Relaxed structures from a DFT study of Cl on O's site in Y3Al5O12 (Ia-3d)

They can include metastable forms and reference structures, such as a clean host or a free molecule. Learned potentials proposed many of the starting structures, and made any amorphous part.

A periodic cell (Al20ClO47Y12, charge +1), relaxed in r2SCAN:
80
Lattice="6.0052 6.0052 -6.0052 6.0052 6.0052 6.0052 6.0052 -6.0052 -6.0052" pbc="T T T"
Al 11.982 -0.006 -11.972
O 11.632 0.625 -10.243
Al 10.48 0.005 -9.072
Al 9.041 2.979 -9.01
O 13.238 2.39 -8.656
O 9.383 1.217 -8.401
Al 12.036 3 -7.52
O 8.406 3.42 -7.225
O 7.795 -0.357 -6.622
O 6.604 -4.239 -6.396
O 11.426 1.789 -6.376
O 12.613 4.248 -6.399
Al 11.948 -0.058 -6.246
Al 9.01 -1.488 -6.022
Y 9.006 1.507 -6.003
Al 9.025 4.514 -5.982
Y 14.999 4.492 -5.982
O 6.608 1.779 -5.638
O 10.253 -0.354 -5.452
O 7.797 5.648 -5.418
O 13.785 6.382 -5.398
O 8.411 -2.609 -4.795
O 14.439 2.638 -4.802
O 9.611 3.378 -4.781
Y 6.011 -3.004 -4.521
Al 5.998 2.989 -4.505
Y 11.913 3.226 -4.521
O 6.381 -0.608 -4.242
Cl 12.625 0.69 -4.172
O 11.628 5.457 -4.224
O 8.641 1.196 -3.62
O 15.346 4.797 -3.623
O 9.382 7.23 -3.615
O 4.78 2.383 -3.376
O 7.229 3.588 -3.389
O 13.22 8.425 -3.365
Y 7.516 5.997 -3.053
Al 9.001 -3.002 -3.012
Y 4.551 0.007 -3.042
Al 7.497 -0.005 -3.023
Al 8.997 2.989 -2.995
Al 15.004 3.001 -3.008
Al 10.499 6.027 -2.986
Y 13.509 6.033 -2.996
Y 10.43 -0.031 -2.901
O 13.203 3.602 -2.662
O 4.818 -2.416 -2.644
O 10.774 2.383 -2.642
O 8.613 -1.218 -2.39
O 9.384 4.784 -2.414
O 2.702 1.182 -2.284
O 5.615 5.354 -1.905
O 6.38 0.618 -1.808
O 11.637 6.613 -1.784
Y 6.007 2.974 -1.525
Al 12.002 2.981 -1.517
Y 11.969 8.971 -1.487
O 8.397 2.627 -1.221
O 3.603 3.388 -1.231
O 9.61 8.639 -1.232
O 7.781 6.367 -0.686
O 4.236 -0.377 -0.593
O 10.203 0.364 -0.6
O 11.408 4.21 -0.389
Al 6.014 0.04 -0.024
Y 3.042 1.53 0.025
Al 8.992 1.503 0.002
Y 9.01 4.499 -0.021
Al 12.011 5.994 -0.015
Al 8.993 7.501 -0.028
O 6.594 4.238 0.325
O 5.41 1.81 0.364
O 11.376 10.216 0.405
O 10.206 6.363 0.585
O 9.61 2.631 1.206
Al 6.01 3.035 1.495
O 8.696 4.747 2.448
O 4.784 3.636 2.626
Al 7.724 5.772 3.447
O 6.311 5.324 4.304

A periodic cell (Al20ClO47Y12, charge -1), relaxed in r2SCAN:
80
Lattice="6.0052 6.0052 -6.0052 6.0052 6.0052 6.0052 6.0052 -6.0052 -6.0052" pbc="T T T"
O 11.615 0.639 -10.242
Al 10.496 -0.002 -9.063
O 13.233 2.394 -8.66
O 9.395 1.195 -8.412
Al 12.044 3.005 -7.513
O 8.319 3.233 -7.234
O 7.794 -0.369 -6.584
O 6.601 -4.265 -6.425
O 11.429 1.795 -6.375
O 12.671 4.234 -6.401
Al 11.966 -0.037 -6.209
Al 8.946 4.617 -6.203
Al 9.018 -1.508 -6.004
Al 5.99 -0.017 -5.983
Y 9.004 1.521 -5.973
Y 15.017 4.493 -6.008
Al 5.988 5.968 -5.958
O 6.594 1.76 -5.604
O 10.259 -0.366 -5.433
O 13.827 6.383 -5.389
O 7.733 5.59 -5.243
O 9.576 3.434 -4.864
O 8.39 -2.644 -4.81
O 14.454 2.679 -4.832
Y 6.01 -3.018 -4.523
Al 6.019 2.991 -4.49
Y 11.884 3.229 -4.535
O 6.357 -0.631 -4.208
O 11.704 5.459 -4.173
Cl 12.639 0.694 -4.117
O 8.642 1.214 -3.618
O 15.366 4.796 -3.625
O 9.405 7.232 -3.613
O 4.815 2.407 -3.365
O 7.234 3.582 -3.357
O 13.205 8.378 -3.398
Y 7.539 5.999 -3.056
Al 7.499 0.004 -3.028
Al 9 3.029 -3.022
Al 10.516 6.026 -2.995
Al 15.011 8.965 -3.013
Y 4.499 -0.023 -2.921
Y 10.468 -0.036 -2.923
Y 13.526 6.01 -2.945
O 10.767 2.42 -2.661
O 13.201 3.627 -2.663
O 4.793 -2.426 -2.611
O 8.627 -1.219 -2.422
O 2.726 1.313 -2.434
O 9.398 4.796 -2.416
O 5.633 5.38 -1.883
O 6.421 0.627 -1.79
O 11.637 6.599 -1.759
Y 6.004 2.979 -1.522
Al 12.008 2.983 -1.527
Y 11.976 8.954 -1.49
O 8.419 2.649 -1.208
O 3.622 3.404 -1.227
O 9.606 8.632 -1.244
O 7.787 6.378 -0.667
O 10.208 0.369 -0.609
O 4.402 -0.366 -0.446
O 11.415 4.194 -0.374
Y 3.018 1.436 -0.077
Al 6.083 0.063 0.022
Al 9.014 1.511 -0.006
Y 8.989 4.515 0.044
Al 9.001 7.506 -0.016
O 6.593 4.25 0.318
O 5.451 1.828 0.355
O 11.367 10.198 0.42
O 10.205 6.364 0.595
O 9.631 2.613 1.213
Al 6.015 3.045 1.487
O 8.636 4.701 2.376
O 4.781 3.624 2.606
Al 3.006 2.987 2.966
Al 9.02 9.021 2.968
Al 7.866 5.715 3.692
O 6.246 5.272 4.296

A periodic cell (Al20ClO47Y12, atomic moments summing to 0.7 μB), relaxed in r2SCAN:
80
Lattice="6.0052 6.0052 -6.0052 6.0052 6.0052 6.0052 6.0052 -6.0052 -6.0052" pbc="T T T"
Al 11.986 -0.002 -11.978
O 11.639 0.628 -10.247
Al 10.486 0.004 -9.08
Al 9.038 2.977 -9.018
O 13.236 2.385 -8.676
O 9.389 1.218 -8.421
Al 12.036 3.001 -7.539
O 8.414 3.432 -7.238
O 7.791 -0.361 -6.626
O 6.617 -4.233 -6.397
O 11.429 1.779 -6.419
O 12.605 4.242 -6.418
Al 11.944 -0.058 -6.255
Al 9.005 -1.491 -6.035
Y 9.018 1.508 -5.997
Al 9.026 4.516 -5.99
Y 15.015 4.492 -6.016
O 6.601 1.78 -5.636
O 10.255 -0.374 -5.48
O 7.802 5.649 -5.418
O 13.783 6.387 -5.415
O 8.408 -2.614 -4.809
O 14.449 2.631 -4.806
O 9.602 3.392 -4.782
Y 6.013 -3.002 -4.534
Al 6.005 2.992 -4.507
Y 11.924 3.195 -4.522
O 6.38 -0.605 -4.249
Cl 12.601 0.687 -4.18
O 11.618 5.452 -4.235
O 8.624 1.206 -3.615
O 15.359 4.793 -3.624
O 9.382 7.228 -3.628
O 4.789 2.383 -3.378
O 7.232 3.591 -3.388
O 13.227 8.43 -3.391
Y 4.558 0.01 -3.055
Y 7.527 5.994 -3.062
Al 9.003 -3.004 -3.022
Al 7.496 -0.004 -3.029
Al 9.005 2.989 -2.999
Al 15.01 3.003 -3.017
Al 10.499 6.023 -2.998
Y 13.503 6.024 -3.011
Y 10.44 -0.04 -2.907
O 4.819 -2.413 -2.662
O 10.769 2.408 -2.616
O 13.219 3.592 -2.649
O 8.591 -1.231 -2.41
O 9.381 4.79 -2.414
O 2.712 1.177 -2.29
O 5.621 5.354 -1.911
O 6.376 0.615 -1.812
O 11.63 6.605 -1.79
Y 6.013 2.97 -1.532
Al 12.008 2.989 -1.513
Y 11.961 8.99 -1.5
O 8.391 2.628 -1.224
O 3.607 3.382 -1.236
O 9.598 8.616 -1.249
O 7.778 6.362 -0.694
O 4.234 -0.374 -0.607
O 10.215 0.383 -0.591
O 11.411 4.216 -0.385
Al 6.014 0.026 -0.027
Y 3.046 1.525 0.022
Al 8.994 1.505 -0.005
Y 9.011 4.501 -0.032
Al 12.013 6.003 -0.024
Al 8.99 7.496 -0.035
O 5.412 1.804 0.347
O 6.595 4.236 0.307
O 11.39 10.226 0.416
O 10.205 6.362 0.581
O 9.612 2.633 1.198
Al 6.012 3.029 1.477
O 8.705 4.747 2.435
O 4.779 3.617 2.594
Al 7.729 5.78 3.419
O 6.344 5.332 4.312

A periodic cell (Al40ClO95Y24, charge +1), relaxed in r2SCAN:
160
Lattice="0 0 -12.0104 0 12.0104 0 12.0104 0 0" pbc="T T T"
Y 3.054 1.52 -11.968
Al 8.987 1.505 -12.001
Al 3.001 4.513 -12.008
Y 9.007 4.504 -12.007
Al 0.004 5.995 -12.005
Al 6.008 6.006 -12.004
Y 3.01 7.507 -11.995
Al 9.009 7.499 -12.007
Al 3.039 10.503 -11.964
Y 8.984 10.494 -11.977
Al 6.011 12.004 -12
Al 11.988 12.003 -11.964
O 5.408 1.79 -11.638
O 6.614 4.22 -11.638
O 0.61 7.787 -11.636
O 11.385 10.214 -11.602
O 7.785 0.371 -11.395
O 4.217 5.642 -11.404
O 10.228 6.369 -11.408
O 1.802 11.646 -11.414
O 9.611 2.631 -10.796
O 2.398 3.379 -10.793
O 8.403 8.622 -10.787
O 3.626 9.361 -10.774
Y 0.002 3.008 -10.52
Al 6.012 3.007 -10.503
Al 0.004 8.995 -10.499
Y 6.01 8.994 -10.496
O 11.64 0.623 -10.239
O 0.371 5.395 -10.223
O 6.376 6.607 -10.218
O 5.637 11.402 -10.213
O 3.381 1.213 -9.607
O 8.639 4.79 -9.612
O 2.637 7.215 -9.609
O 9.353 10.791 -9.633
O 7.222 2.396 -9.372
O 4.792 3.61 -9.377
O 10.794 8.394 -9.373
O 1.231 9.602 -9.383
Al 10.483 0.004 -9.071
Y 1.522 12 -9.05
Y 7.497 0.001 -8.998
Al 3.004 3.009 -9.005
Al 9.008 3.003 -9.01
Al 1.505 6 -9.011
Y 4.508 6.005 -9.004
Al 7.507 6.004 -9.003
Y 10.505 6 -9.013
Al 3.012 8.995 -8.996
Al 9.004 9 -9.002
Al 4.509 12.006 -8.996
O 1.217 2.396 -8.648
O 10.796 3.607 -8.643
O 4.794 8.395 -8.625
O 7.222 9.611 -8.629
O 9.383 1.212 -8.409
O 2.634 4.79 -8.396
O 8.64 7.216 -8.394
O 3.376 10.79 -8.4
O 11.623 11.363 -7.901
O 5.635 0.608 -7.784
O 6.378 5.398 -7.786
O 0.371 6.625 -7.803
Al 0.008 3.008 -7.519
Y 6.004 3.008 -7.504
Y 0.01 8.969 -7.525
Al 6.007 9.007 -7.497
O 3.611 2.636 -7.23
O 8.407 3.371 -7.221
O 2.4 8.636 -7.214
O 9.618 9.383 -7.224
O 1.775 0.366 -6.679
O 10.224 5.647 -6.604
O 4.224 6.378 -6.605
O 7.797 11.649 -6.606
O 11.416 1.792 -6.377
O 0.592 4.252 -6.4
O 6.616 7.796 -6.365
O 5.399 10.225 -6.369
Al 11.945 11.956 -6.244
Al 6.003 0.002 -6.011
Al 2.992 1.505 -6.027
Y 8.997 1.507 -6.008
Y 3.017 4.507 -6.005
Al 8.991 4.521 -6.02
Al 6.005 6.01 -6.001
Al 0.006 6.051 -6.027
Al 3.011 7.506 -6
Y 9.002 7.518 -6.008
Y 3.009 10.506 -6.018
Al 9.013 10.515 -6.012
O 0.59 10.245 -5.675
O 6.605 1.789 -5.628
O 5.398 4.222 -5.63
O 11.411 7.814 -5.634
O 4.197 0.365 -5.403
O 7.789 5.645 -5.394
O 1.787 6.38 -5.398
O 10.254 11.654 -5.442
O 2.436 2.654 -4.797
O 9.598 3.395 -4.792
O 3.611 8.64 -4.786
O 8.413 9.394 -4.787
Al 5.998 3.007 -4.501
Y 11.904 3.241 -4.521
Al 0 9.039 -4.505
Y 6.012 9.004 -4.499
Cl 0.602 0.704 -4.165
O 11.633 5.462 -4.22
O 5.634 6.615 -4.209
O 6.383 11.41 -4.228
O 8.641 1.205 -3.609
O 3.366 4.804 -3.594
O 9.377 7.235 -3.609
O 2.695 10.755 -3.539
O 4.786 2.397 -3.365
O 7.218 3.604 -3.369
O 1.212 8.428 -3.362
O 10.793 9.643 -3.366
Y 4.562 0.017 -3.021
Al 7.498 0.003 -3.007
Al 3.004 3.014 -3.002
Al 8.992 3.007 -2.993
Y 1.512 6.031 -2.995
Al 4.507 6.009 -2.992
Y 7.503 6.009 -3
Al 10.498 6.034 -2.986
Al 3.039 8.986 -2.989
Al 9.004 9.004 -3.003
Y 10.424 11.984 -2.887
O 1.196 3.605 -2.66
O 10.772 2.398 -2.641
O 7.235 8.399 -2.631
O 4.82 9.599 -2.627
Al 1.719 11.79 -2.558
O 9.382 4.796 -2.403
O 3.372 7.226 -2.381
O 8.616 10.794 -2.384
O 2.706 1.182 -2.272
O 6.383 0.606 -1.785
O 5.639 5.4 -1.783
O 11.643 6.614 -1.78
O 0.313 11.334 -1.693
Y 6.001 3.016 -1.494
Al 12.005 2.987 -1.512
Al 6.025 9 -1.491
Y 11.977 8.968 -1.478
O 8.397 2.634 -1.214
O 3.603 3.385 -1.214
O 9.614 8.639 -1.211
O 2.399 9.422 -1.205
O 10.201 0.362 -0.594
O 1.787 5.641 -0.61
O 7.797 6.371 -0.606
O 4.239 11.625 -0.586
O 0.597 1.767 -0.387
O 11.412 4.211 -0.38
O 5.406 7.79 -0.365
O 6.625 10.216 -0.356

A periodic cell (Al40ClO95Y24, charge -1), relaxed in r2SCAN:
160
Lattice="0 0 -12.0104 0 12.0104 0 12.0104 0 0" pbc="T T T"
Al 6.08 0.03 -11.959
Al 9.003 1.519 -11.999
Al 0.009 5.994 -12.008
Y 3.004 7.539 -11.995
Al 9.007 7.506 -12.004
Y 9.006 10.501 -11.982
Al 11.995 11.976 -11.953
O 5.462 1.823 -11.636
O 6.634 4.248 -11.638
O 0.576 7.771 -11.612
O 11.348 10.203 -11.575
O 7.822 0.382 -11.364
O 4.226 5.637 -11.404
O 10.221 6.365 -11.408
O 1.727 11.589 -11.242
O 3.578 9.425 -10.865
O 9.603 2.654 -10.793
O 2.383 3.365 -10.811
O 8.411 8.626 -10.78
Y 0.022 2.992 -10.534
Al 6.026 3.035 -10.508
Y 5.974 9.046 -10.514
Al 12.003 8.991 -10.49
O 11.6 0.655 -10.237
O 0.367 5.393 -10.223
O 6.378 6.624 -10.221
O 5.705 11.402 -10.161
O 3.403 1.227 -9.614
O 8.64 4.804 -9.608
O 2.641 7.228 -9.621
O 9.353 10.795 -9.608
O 7.226 2.417 -9.364
O 4.8 3.632 -9.385
O 10.781 8.388 -9.361
O 1.209 9.577 -9.36
Y 1.526 0.002 -9.056
Al 10.482 0.014 -9.054
Al 4.516 0.005 -9.008
Y 7.503 -0.001 -8.961
Al 3.014 2.999 -9.039
Al 9.01 3.013 -9.008
Al 1.508 6.012 -9.027
Y 4.509 6.017 -9.023
Al 7.506 6.018 -9.009
Y 10.509 6.007 -9.018
Al 3.002 9.04 -9.046
Al 8.999 9.004 -8.999
O 1.222 2.405 -8.651
O 10.798 3.611 -8.652
O 4.781 8.422 -8.653
O 7.22 9.605 -8.624
O 9.38 1.224 -8.394
O 2.637 4.798 -8.422
O 8.638 7.221 -8.388
O 3.38 10.801 -8.418
O 11.622 11.382 -7.883
O 5.632 0.621 -7.773
O 6.379 5.409 -7.797
O 0.376 6.627 -7.813
Al 0.008 3.01 -7.528
Y 5.995 3.003 -7.511
Y 0.013 8.984 -7.526
Al 5.989 9.019 -7.506
O 3.616 2.644 -7.243
O 8.412 3.38 -7.219
O 2.403 8.656 -7.22
O 9.608 9.391 -7.219
O 1.775 0.377 -6.662
O 10.226 5.652 -6.62
O 4.229 6.388 -6.627
O 7.792 11.655 -6.589
O 11.418 1.799 -6.382
O 0.585 4.258 -6.415
O 6.603 7.806 -6.375
O 5.393 10.233 -6.369
Al 11.962 11.972 -6.21
Al 5.983 0.014 -5.987
Al 2.991 1.518 -6.025
Y 9.005 1.515 -5.992
Y 3.015 4.519 -6.037
Al 9.003 4.527 -6.022
Al 0.009 6.049 -6.033
Al 6.01 6.018 -6.015
Al 3.012 7.517 -6.024
Y 9.003 7.526 -6.012
Y 2.988 10.524 -5.963
Al 9.011 10.521 -6.003
O 11.399 7.807 -5.652
O 0.565 10.237 -5.692
O 6.625 1.8 -5.633
O 5.417 4.231 -5.648
O 4.2 0.388 -5.406
O 7.797 5.655 -5.411
O 1.791 6.383 -5.431
O 10.248 11.66 -5.44
O 2.412 2.709 -4.849
O 9.614 3.405 -4.798
O 3.635 8.616 -4.795
O 8.402 9.391 -4.792
Al 6.03 3.026 -4.509
Y 11.948 3.205 -4.524
Y 5.99 9.02 -4.496
Al 12 9.033 -4.52
O 11.637 5.459 -4.235
O 5.652 6.608 -4.225
O 6.362 11.401 -4.213
Cl 0.638 0.664 -4.116
O 8.642 1.217 -3.614
O 3.378 4.815 -3.631
O 9.376 7.232 -3.615
O 2.627 10.719 -3.628
O 4.828 2.444 -3.382
O 7.248 3.629 -3.378
O 1.192 8.374 -3.414
O 10.778 9.618 -3.39
Al 7.495 0.013 -3.014
Al 3.028 3.035 -3.043
Al 9.008 3.011 -2.995
Y 1.52 6.034 -2.991
Al 4.519 6.007 -3.013
Y 7.51 6.012 -3.003
Al 10.508 6.032 -2.998
Al 2.998 8.979 -3.017
Al 9 9.01 -3.007
Y 4.507 12.003 -2.912
Y 10.462 11.976 -2.893
O 1.196 3.65 -2.667
O 10.782 2.415 -2.648
O 7.224 8.406 -2.64
O 4.794 9.598 -2.599
O 2.723 1.327 -2.458
O 9.39 4.804 -2.402
O 3.389 7.213 -2.416
O 8.622 10.798 -2.402
Al 1.87 11.727 -2.296
O 6.418 0.627 -1.773
O 5.649 5.415 -1.792
O 11.64 6.601 -1.781
O 0.241 11.287 -1.697
Al 0.013 2.99 -1.525
Y 5.994 3.011 -1.5
Al 6.03 9.017 -1.486
Y 11.991 8.971 -1.485
O 8.414 2.644 -1.215
O 3.628 3.409 -1.229
O 9.599 8.635 -1.218
O 2.311 9.254 -1.237
O 10.201 0.376 -0.59
O 1.791 5.64 -0.602
O 7.799 6.383 -0.614
O 0.601 1.749 -0.414
O 11.42 4.204 -0.38
O 5.418 7.801 -0.362
O 6.679 10.216 -0.357
O 4.4 11.647 -0.433
Al 2.954 10.612 -0.176
Y 3.026 1.438 -0.078
Al 3.01 4.501 -0.001
Y 9.007 4.511 -0.003
Al 6.009 6.019 0.001

A periodic cell (Al20ClO47Y12, charge +1), relaxed in HSE06:
80
Lattice="6.0052 6.0052 -6.0052 6.0052 6.0052 6.0052 6.0052 -6.0052 -6.0052" pbc="T T T"
Al 11.985 -0.005 -11.97
O 11.64 0.625 -10.24
Al 10.484 0.003 -9.073
Al 9.041 2.98 -9.009
O 13.232 2.391 -8.666
O 9.378 1.213 -8.408
Al 12.035 3 -7.524
O 8.405 3.417 -7.221
O 7.797 -0.351 -6.62
O 6.606 -4.234 -6.39
O 11.419 1.792 -6.381
O 12.614 4.239 -6.393
Al 11.943 -0.056 -6.252
Al 9.007 -1.489 -6.023
Y 8.998 1.508 -6.009
Al 9.026 4.511 -5.98
Y 15.002 4.488 -5.98
O 6.605 1.786 -5.641
O 10.245 -0.347 -5.457
O 7.803 5.651 -5.418
O 13.79 6.377 -5.401
O 8.413 -2.615 -4.799
O 14.44 2.64 -4.803
O 9.611 3.368 -4.786
Y 6.011 -3.002 -4.527
Al 5.999 2.992 -4.502
Y 11.907 3.229 -4.517
O 6.377 -0.605 -4.235
Cl 12.599 0.702 -4.175
O 11.635 5.449 -4.218
O 8.647 1.193 -3.618
O 15.343 4.802 -3.623
O 9.38 7.227 -3.615
O 4.786 2.385 -3.369
O 7.228 3.587 -3.381
O 13.215 8.428 -3.367
Y 7.526 5.995 -3.056
Al 9.001 -3.003 -3.012
Y 4.556 0.015 -3.042
Al 7.499 -0.004 -3.02
Al 9 2.991 -2.993
Al 15.007 3.001 -3.005
Al 10.501 6.025 -2.989
Y 13.506 6.031 -2.995
Y 10.425 -0.03 -2.891
O 4.822 -2.415 -2.652
O 13.201 3.599 -2.665
O 10.778 2.385 -2.643
O 8.618 -1.215 -2.389
O 9.381 4.79 -2.414
O 2.711 1.171 -2.272
O 5.623 5.356 -1.907
O 6.377 0.616 -1.808
O 11.64 6.613 -1.786
Y 6.006 2.972 -1.527
Al 12.004 2.983 -1.514
Y 11.966 8.97 -1.489
O 8.396 2.631 -1.218
O 3.603 3.382 -1.225
O 9.608 8.643 -1.227
O 7.781 6.362 -0.691
O 4.232 -0.376 -0.59
O 10.201 0.356 -0.599
O 11.407 4.208 -0.382
Al 6.014 0.035 -0.022
Y 3.048 1.528 0.031
Al 8.994 1.502 0
Y 9.01 4.5 -0.025
Al 12.008 5.995 -0.013
Al 8.99 7.5 -0.029
O 6.592 4.236 0.313
O 5.412 1.811 0.355
O 11.381 10.213 0.399
O 10.199 6.359 0.587
O 9.608 2.635 1.202
Al 6.006 3.036 1.489
O 8.704 4.753 2.459
O 4.787 3.638 2.628
Al 7.724 5.779 3.444
O 6.318 5.325 4.304

A periodic cell (Al20ClO47Y12, charge -1), relaxed in HSE06:
80
Lattice="6.0052 6.0052 -6.0052 6.0052 6.0052 6.0052 6.0052 -6.0052 -6.0052" pbc="T T T"
O 11.618 0.639 -10.242
Al 10.495 0.001 -9.065
O 13.229 2.394 -8.664
O 9.389 1.194 -8.417
Al 12.044 3.004 -7.511
O 8.32 3.213 -7.23
O 7.797 -0.366 -6.585
O 6.599 -4.258 -6.421
O 11.426 1.797 -6.373
O 12.671 4.231 -6.396
Al 11.963 -0.037 -6.209
Al 8.942 4.617 -6.218
Al 9.016 -1.512 -6.005
Al 5.989 -0.016 -5.983
Y 9.002 1.523 -5.97
Y 15.014 4.49 -6.003
Al 5.996 5.966 -5.958
O 6.592 1.763 -5.608
O 10.252 -0.362 -5.437
O 13.833 6.379 -5.391
O 7.741 5.594 -5.235
O 9.578 3.432 -4.869
O 8.387 -2.649 -4.813
O 14.457 2.681 -4.837
Y 6.009 -3.02 -4.522
Al 6.021 2.991 -4.49
Y 11.879 3.232 -4.536
O 6.353 -0.632 -4.207
O 11.707 5.458 -4.168
Cl 12.651 0.693 -4.113
O 8.649 1.206 -3.615
O 15.362 4.801 -3.624
O 9.4 7.228 -3.611
O 4.822 2.408 -3.359
O 7.232 3.579 -3.352
O 13.2 8.38 -3.397
Y 7.536 5.997 -3.054
Al 7.496 0.003 -3.03
Al 9.002 3.029 -3.025
Al 10.517 6.027 -2.993
Al 15.009 8.972 -3.013
Y 4.502 -0.032 -2.915
Y 10.466 -0.039 -2.918
Y 13.527 6.011 -2.946
O 10.77 2.419 -2.665
O 13.197 3.629 -2.668
O 4.8 -2.427 -2.615
O 8.63 -1.214 -2.422
O 2.73 1.312 -2.442
O 9.395 4.799 -2.417
O 5.633 5.383 -1.883
O 6.417 0.627 -1.794
O 11.642 6.601 -1.762
Y 6.004 2.978 -1.519
Al 12.009 2.984 -1.53
Y 11.985 8.958 -1.491
O 8.42 2.652 -1.206
O 3.622 3.401 -1.226
O 9.608 8.637 -1.241
O 7.789 6.375 -0.666
O 10.207 0.363 -0.609
O 4.405 -0.36 -0.436
O 11.416 4.191 -0.372
Y 3.013 1.436 -0.09
Al 6.085 0.068 0.024
Al 9.016 1.511 -0.007
Y 8.984 4.515 0.047
Al 9.002 7.506 -0.018
O 6.591 4.248 0.313
O 5.451 1.834 0.353
O 11.368 10.194 0.416
O 10.2 6.359 0.592
O 9.63 2.618 1.209
Al 6.012 3.048 1.488
O 8.637 4.711 2.378
O 4.782 3.625 2.613
Al 3.004 2.986 2.965
Al 9.023 9.021 2.965
Al 7.868 5.711 3.713
O 6.232 5.274 4.291

A periodic cell (Al20ClO47Y12, net moment 1 μB), relaxed in HSE06:
80
Lattice="6.0052 6.0052 -6.0052 6.0052 6.0052 6.0052 6.0052 -6.0052 -6.0052" pbc="T T T"
Al 11.998 0.004 -11.967
O 11.648 0.642 -10.24
Al 10.487 0.005 -9.087
Al 9.034 2.985 -9.004
O 13.226 2.37 -8.677
O 9.385 1.216 -8.426
Al 12.036 2.998 -7.533
O 8.434 3.402 -7.221
O 7.792 -0.354 -6.633
O 6.627 -4.224 -6.395
O 11.423 1.785 -6.398
O 12.597 4.237 -6.407
Al 11.931 -0.064 -6.266
Y 15.062 4.489 -6.058
Al 9.001 -1.496 -6.045
Y 9.002 1.502 -5.998
Al 9.028 4.51 -5.99
O 6.598 1.786 -5.647
O 10.244 -0.368 -5.511
O 7.817 5.652 -5.4
O 13.79 6.38 -5.417
O 8.397 -2.62 -4.82
O 14.446 2.635 -4.812
O 9.619 3.376 -4.787
Y 6.013 -2.999 -4.531
Al 6.016 2.989 -4.504
Y 11.924 3.221 -4.525
O 6.37 -0.596 -4.255
Cl 12.564 0.682 -4.169
O 11.633 5.451 -4.228
O 8.648 1.189 -3.619
O 15.35 4.804 -3.624
O 9.377 7.218 -3.64
O 4.797 2.385 -3.378
O 7.243 3.578 -3.38
O 13.216 8.435 -3.377
Y 4.557 0.011 -3.055
Y 7.524 5.994 -3.062
Al 8.991 -3.013 -3.027
Al 7.497 -0.001 -3.042
Al 9.016 2.976 -2.995
Al 15.014 3.019 -3.03
Al 10.5 6.026 -2.996
Y 13.511 6.046 -3.012
Y 10.439 -0.109 -2.829
O 4.828 -2.409 -2.663
O 13.211 3.602 -2.668
O 10.781 2.424 -2.633
O 8.552 -1.248 -2.414
O 9.376 4.797 -2.412
O 2.723 1.184 -2.298
O 5.628 5.349 -1.925
O 6.375 0.615 -1.824
O 11.638 6.603 -1.799
Y 6.014 2.967 -1.536
Al 12.012 2.991 -1.518
Y 11.909 9.034 -1.494
O 9.585 8.582 -1.256
O 8.394 2.631 -1.218
O 3.605 3.376 -1.24
O 7.769 6.348 -0.683
O 4.232 -0.372 -0.602
O 10.228 0.415 -0.57
O 11.411 4.211 -0.383
Al 6.023 0.023 -0.037
Y 3.049 1.525 0.014
Al 8.991 1.513 0.01
Y 9.01 4.5 -0.034
Al 12.008 6.008 -0.033
Al 8.975 7.489 -0.027
O 5.417 1.801 0.337
O 6.594 4.226 0.302
O 11.401 10.236 0.444
O 10.192 6.353 0.581
O 9.603 2.653 1.203
Al 6.011 3.022 1.475
O 8.706 4.757 2.45
O 4.766 3.606 2.572
Al 7.735 5.805 3.413
O 6.383 5.337 4.332

A periodic cell (Al20ClO47Y12, charge +1), relaxed in DD-RSH-CAM:
80
Lattice="6.0052 6.0052 -6.0052 6.0052 6.0052 6.0052 6.0052 -6.0052 -6.0052" pbc="T T T"
Al 11.99 -0.007 -11.968
O 11.64 0.61 -10.242
Al 10.482 0.008 -9.077
Al 9.041 2.984 -9.008
O 13.235 2.408 -8.666
O 9.372 1.212 -8.429
Al 12.035 2.999 -7.522
O 8.426 3.397 -7.209
O 7.797 -0.353 -6.613
O 6.584 -4.232 -6.392
O 11.43 1.791 -6.388
O 12.601 4.236 -6.388
Al 11.938 -0.058 -6.266
Al 9.007 -1.491 -6.028
Y 9.004 1.501 -6.005
Al 9.022 4.509 -5.982
Y 15.001 4.487 -5.976
O 6.591 1.784 -5.643
O 10.242 -0.349 -5.493
O 7.81 5.652 -5.421
O 13.79 6.374 -5.414
O 8.428 -2.617 -4.804
O 14.47 2.635 -4.804
O 9.6 3.37 -4.785
Y 6.014 -3.003 -4.526
Al 5.999 2.988 -4.503
Y 11.891 3.239 -4.517
O 6.376 -0.591 -4.236
Cl 12.599 0.68 -4.17
O 11.634 5.463 -4.212
O 8.651 1.188 -3.6
O 15.342 4.808 -3.616
O 9.38 7.228 -3.601
O 4.788 2.396 -3.368
O 7.225 3.572 -3.381
O 13.21 8.444 -3.361
Y 7.525 5.999 -3.055
Al 9.001 -2.999 -3.013
Y 4.554 0.007 -3.045
Al 7.496 -0.003 -3.022
Al 8.996 2.99 -2.991
Al 15.008 3.008 -3.009
Al 10.499 6.029 -2.985
Y 13.506 6.037 -2.995
Y 10.415 -0.028 -2.866
O 4.828 -2.433 -2.655
O 13.199 3.587 -2.671
O 10.774 2.407 -2.639
O 8.614 -1.211 -2.401
O 9.378 4.793 -2.429
O 2.711 1.164 -2.281
O 5.623 5.374 -1.914
O 6.371 0.602 -1.813
O 11.642 6.604 -1.79
Y 6.01 2.968 -1.527
Al 12.006 2.986 -1.517
Y 11.972 8.973 -1.486
O 8.409 2.632 -1.215
O 3.587 3.381 -1.23
O 9.596 8.647 -1.226
O 7.786 6.36 -0.678
O 4.235 -0.379 -0.564
O 10.197 0.356 -0.586
O 11.424 4.207 -0.383
Al 6.015 0.037 -0.024
Y 3.051 1.525 0.027
Al 8.991 1.503 0.005
Y 9.012 4.498 -0.034
Al 12.011 5.994 -0.016
Al 8.997 7.498 -0.031
O 6.577 4.233 0.31
O 5.423 1.815 0.36
O 11.395 10.21 0.4
O 10.197 6.35 0.57
O 9.592 2.644 1.197
Al 6.005 3.041 1.495
O 8.703 4.755 2.485
O 4.79 3.63 2.637
Al 7.72 5.788 3.439
O 6.325 5.34 4.308
